Relaxed structures: Ga2TiO5

One point defect at a time was put into Ga2TiO5: O vacancy (site 3 of 3); Ga vacancy. The perfect cell has 32 atoms. Its lattice was held, and the atoms relaxed.

Ga2TiO5 (C2/c), relaxed in PBE (VASP):
{"group": "C2/c", "cell": {"a": 10.121, "b": 5.029, "c": 7.061, "beta": 110.36}, "sites": [["Ga", "8f", 0.1373, 0.4981, 0.2279], ["O", "4e", 0, 0.197, 0.75], ["O", "8f", 0.0853, 0.3327, 0.4504], ["O", "8f", 0.1841, 0.1537, 0.149], ["Ti", "4a", 0, 0, 0]]}

A neutral O vacancy (site 3 of 3) in Ga2TiO5 (C2/c), 32-atom cell, relaxed in PBE (VASP):
31
Lattice="5.0603 -2.5147 0.0129 2.5863 2.5147 6.6262 -2.474 -5.0295 6.6133" pbc="T T T"
Ti 5.006 -2.481 0.078
O 4.454 -3.505 1.676
O 2.406 -1.67 2.27
O 4.918 -0.938 3.184
Ti 3.889 -2.47 3.253
O 2.851 -4.211 3.663
O 0.269 -0.798 4.318
Ga -0.417 -2.489 4.799
Ga 4.698 0.058 4.893
Ga 1.715 -4.961 5.047
O 3.166 -1.54 4.968
Ga 1.745 0.01 5.148
O 1.037 -3.297 5.716
O 6.137 -0.823 5.692
O 3.501 -4.173 6.301
O 3.576 0.813 6.296
Ti 2.666 -2.473 6.482
O 1.458 -5.973 6.721
O 1.627 -0.865 6.978
O -1.091 -4.177 7.645
O 4.075 -1.823 7.668
Ga 3.474 -0.037 8.149
Ga 3.281 -4.93 8.236
Ga 0.56 -4.909 8.278
Ga 5.638 -2.576 8.469
O 4.966 -4.335 8.911
O 2.344 -0.83 9.591
Ti 1.246 -2.513 10.076
O 0.397 -4.173 10.286
O 2.893 -3.321 10.767
O 0.781 -1.553 11.587

A neutral Ga vacancy in Ga2TiO5 (C2/c), 32-atom cell, spin-polarized, relaxed in PBE (VASP):
31
Lattice="5.0603 -2.5147 0.0129 2.5863 2.5147 6.6262 -2.474 -5.0295 6.6133" pbc="T T T"
O 4.49 -3.481 1.655
O 2.263 -2.019 2.56
O 4.916 -0.829 3.131
Ti 3.962 -2.414 3.167
O 2.753 -4.171 3.564
O 0.206 -0.831 4.284
Ga -0.424 -2.572 4.796
Ga 4.645 0.029 4.902
O 3.228 -1.464 5.005
Ga 1.752 -5.04 5.123
Ga 1.676 -0.054 5.094
O 1.082 -3.298 5.632
O 6.141 -0.806 5.714
O 3.539 -4.156 6.196
Ti 2.633 -2.531 6.507
O 3.789 0.86 6.473
O 1.639 -0.795 6.932
O 1.738 -5.904 6.963
O -1.193 -4.065 7.49
O 4.131 -1.758 7.565
Ga 3.199 -4.949 8.208
Ga 3.389 -0.06 8.171
O 2.133 -3.322 8.286
Ga 5.612 -2.567 8.427
O 4.865 -4.297 8.89
O 2.218 -0.794 9.576
Ti 1.212 -2.651 9.84
O 0.371 -4.115 10.495
O 2.829 -3.277 10.948
O 0.718 -1.504 11.5
Ti 0.254 -2.597 13.137
